Relaxed structures: Ba2ZrTiO6

In Ba2ZrTiO6, a fraction x of the Ba atoms was replaced by Sr. Every composition used one cell of 10 atoms with 2 of these sites, and the atoms and the lattice relaxed.

BaSrZrTiO6 (F-43m), relaxed in LDA (VASP):
{"group": "F-43m", "cell": {"a": 8.035}, "sites": [["Ba", "4d", 0.25, 0.25, 0.75], ["O", "24f", 0, 0, 0.2575], ["Sr", "4c", 0.25, 0.25, 0.25], ["Ti", "4b", 0, 0, 0.5], ["Zr", "4a", 0, 0, 0]]}
